Relaxed structures: TaSn2S5Se

In TaSn2S5Se, one S atom in 20 (site 4 of 5) was replaced by Br or I. All runs used one cell of 36 atoms, in which the atoms and the lattice relaxed.

TaSn2S5Se (P3m1), relaxed in r2SCAN+D3(BJ) (VASP):
{"group": "P3m1", "cell": {"a": 3.584, "c": 17.934}, "sites": [["S", "1a", 0, 0, 0.0858], ["S", "1a", 0, 0, 0.7497], ["S", "1c", "2/3", "1/3", 0.2484], ["S", "1c", "2/3", "1/3", 0.5837], ["S", "1c", "2/3", "1/3", 0.9199], ["Se", "1a", 0, 0, 0.4162], ["Sn", "1b", "1/3", "2/3", 0.0029], ["Sn", "1b", "1/3", "2/3", 0.6669], ["Ta", "1b", "1/3", "2/3", 0.3265]]}

TaSn2S5Se (P3m1), relaxed in PBE+D3(BJ) (GPAW):
{"group": "P3m1", "cell": {"a": 3.575, "c": 17.493}, "sites": [["S", "1a", 0, 0, 0.0895], ["S", "1a", 0, 0, 0.752], ["S", "1c", "2/3", "1/3", 0.2459], ["S", "1c", "2/3", "1/3", 0.5794], ["S", "1c", "2/3", "1/3", 0.9171], ["Se", "1a", 0, 0, 0.4199], ["Sn", "1b", "1/3", "2/3", 0.0034], ["Sn", "1b", "1/3", "2/3", 0.6659], ["Ta", "1b", "1/3", "2/3", 0.3269]]}

Br substituting for S (site 4 of 5) in TaSn2S5Se (P3m1), 1 in 20, relaxed in r2SCAN+D3(BJ) (VASP):
{"group": "P3m1", "cell": {"a": 7.217, "c": 18.013}, "sites": [["Br", "1a", 0, 0, 0.7492], ["S", "1a", 0, 0, 0.0813], ["S", "1a", 0, 0, 0.4151], ["S", "1c", "2/3", "1/3", 0.2506], ["S", "1c", "2/3", "1/3", 0.9168], ["S", "3d", 0.0023, 0.5011, 0.4143], ["S", "3d", 0.0077, 0.5038, 0.7527], ["S", "3d", 0.166, 0.3321, 0.25], ["S", "3d", 0.167, 0.3339, 0.9171], ["S", "3d", 0.5001, 0.0002, 0.0814], ["Se", "1c", "2/3", "1/3", 0.5676], ["Se", "3d", 0.1642, 0.3284, 0.5888], ["Sn", "1b", "1/3", "2/3", 0.3312], ["Sn", "1b", "1/3", "2/3", 0.9995], ["Sn", "3d", 0.3332, 0.1666, 0.3326], ["Sn", "3d", 0.3333, 0.1667, 0.9991], ["Ta", "1b", "1/3", "2/3", 0.6652], ["Ta", "3d", 0.3942, 0.1971, 0.6718]]}

Br substituting for S (site 4 of 5) in TaSn2S5Se (P3m1), 1 in 20, relaxed in PBE+D3(BJ) (GPAW):
{"group": "P3m1", "cell": {"a": 7.2, "c": 17.581}, "sites": [["Br", "1a", 0, 0, 0.7505], ["S", "1a", 0, 0, 0.0841], ["S", "1a", 0, 0, 0.4194], ["S", "1c", "2/3", "1/3", 0.2486], ["S", "1c", "2/3", "1/3", 0.9133], ["S", "3d", 0.0034, 0.5017, 0.4183], ["S", "3d", 0.0067, 0.5034, 0.755], ["S", "3d", 0.1657, 0.3313, 0.2477], ["S", "3d", 0.1672, 0.3345, 0.9138], ["S", "3d", 0.5002, 0.0004, 0.0843], ["Se", "1c", "2/3", "1/3", 0.5642], ["Se", "3d", 0.1639, 0.3277, 0.5851], ["Sn", "1b", "1/3", "2/3", 0.3314], ["Sn", "1b", "1/3", "2/3", 0.9995], ["Sn", "3d", 0.3331, 0.1666, 0.3337], ["Sn", "3d", 0.3334, 0.1667, 0.9988], ["Ta", "1b", "1/3", "2/3", 0.6664], ["Ta", "3d", 0.3904, 0.1952, 0.6709]]}

I substituting for S (site 4 of 5) in TaSn2S5Se (P3m1), 1 in 20, relaxed in r2SCAN+D3(BJ) (VASP):
{"group": "P3m1", "cell": {"a": 7.24, "c": 18.137}, "sites": [["I", "1a", 0, 0, 0.7562], ["S", "1a", 0, 0, 0.0826], ["S", "1a", 0, 0, 0.4139], ["S", "1c", "2/3", "1/3", 0.2511], ["S", "1c", "2/3", "1/3", 0.9195], ["S", "3d", 0.0026, 0.5013, 0.4131], ["S", "3d", 0.0078, 0.5039, 0.7489], ["S", "3d", 0.1659, 0.3319, 0.2503], ["S", "3d", 0.1681, 0.3361, 0.9206], ["S", "3d", 0.5008, 0.0016, 0.0833], ["Se", "1c", "2/3", "1/3", 0.5643], ["Se", "3d", 0.164, 0.3281, 0.5869], ["Sn", "1b", "1/3", "2/3", 0.0032], ["Sn", "1b", "1/3", "2/3", 0.3307], ["Sn", "3d", 0.3332, 0.1666, 0.3323], ["Sn", "3d", 0.3336, 0.1668, 0.0014], ["Ta", "1b", "1/3", "2/3", 0.6614], ["Ta", "3d", 0.3967, 0.1984, 0.6688]]}

I substituting for S (site 4 of 5) in TaSn2S5Se (P3m1), 1 in 20, relaxed in PBE+D3(BJ) (GPAW):
{"group": "P3m1", "cell": {"a": 7.222, "c": 17.667}, "sites": [["I", "1a", 0, 0, 0.7579], ["S", "1a", 0, 0, 0.0849], ["S", "1a", 0, 0, 0.4185], ["S", "1c", "2/3", "1/3", 0.2491], ["S", "1c", "2/3", "1/3", 0.9153], ["S", "3d", 0.004, 0.502, 0.4173], ["S", "3d", 0.0069, 0.5034, 0.7517], ["S", "3d", 0.1655, 0.331, 0.2479], ["S", "3d", 0.1688, 0.3376, 0.9168], ["S", "3d", 0.5013, 0.0025, 0.0861], ["Se", "1c", "2/3", "1/3", 0.5608], ["Se", "3d", 0.1636, 0.3273, 0.5834], ["Sn", "1b", "1/3", "2/3", 0.0035], ["Sn", "1b", "1/3", "2/3", 0.3308], ["Sn", "3d", 0.3332, 0.1666, 0.3335], ["Sn", "3d", 0.3337, 0.1668, 0.0005], ["Ta", "1b", "1/3", "2/3", 0.6629], ["Ta", "3d", 0.3932, 0.1966, 0.6681]]}
